Ta2Nb3Pt (Cmmm)

Ta2Nb3Pt was derived from Nb5Pt (Cmmm) by replacing 40% of the Nb by Ta in an ordered pattern.

Method
We optimised the atoms and lattice with plane-wave r2SCAN in VASP, keeping the symmetry. For comparison we relaxed it with PBEsol (GPAW) and the machine-learned potential MACE-MPA-0.

Computing times, on virtual CPUs of a shared Intel Xeon server
Method | k-points | One run
r2SCAN (VASP) | 9×9×12 | not given
PBEsol (GPAW) | 9×9×12 | 2.5 min on 8 CPUs
MACE-MPA-0 | n/a | under 1 s on 1 CPU
One run is the wall time to compute the 6-atom cell from scratch, at fixed geometry with those k-points, plus any analysis of its bands, orbitals and charges, which differs between methods.

A machine-learned potential finds that this structure, once disturbed, distorts and gains at least 6 meV per atom. The density of states is a broadened average over interpolated bands, and can be 20% or more from the value at the Fermi level itself.

Properties
Property | Method and value
Formation energy (eV/atom) | r2SCAN gives −0.246, PBEsol gives −0.225, MACE-MPA-0 gives −0.228
Volume per atom (Å³) | r2SCAN gives 17.43, PBEsol gives 17.03, MACE-MPA-0 gives 17.80
Bulk modulus (GPa) | MACE-MPA-0 gives 205
Density of states within 0.4 eV of E_F (states/eV per atom) | r2SCAN gives 0.85, PBEsol gives 0.88

It has no band gap in r2SCAN, and the states at the Fermi level are mainly Nb d and Ta d.

Stability
At 0 K, MACE-MPA-0 finds it unstable, with imaginary vibration in a supercell of 24 atoms (down to 37i cm⁻¹).

Structure
The crystal is orthorhombic (Cmmm). Its primitive cell in fractional coordinates:
a, b, c = 7.143, 7.143, 3.344 Å; α, β, γ = 90°, 90°, 142.2°
Nb 0 0 0
Nb 0.6669 0.3331 0
Nb 0.3331 0.6669 0
Ta 0.8355 0.1645 0.5
Ta 0.1645 0.8355 0.5
Pt 0.5 0.5 0.5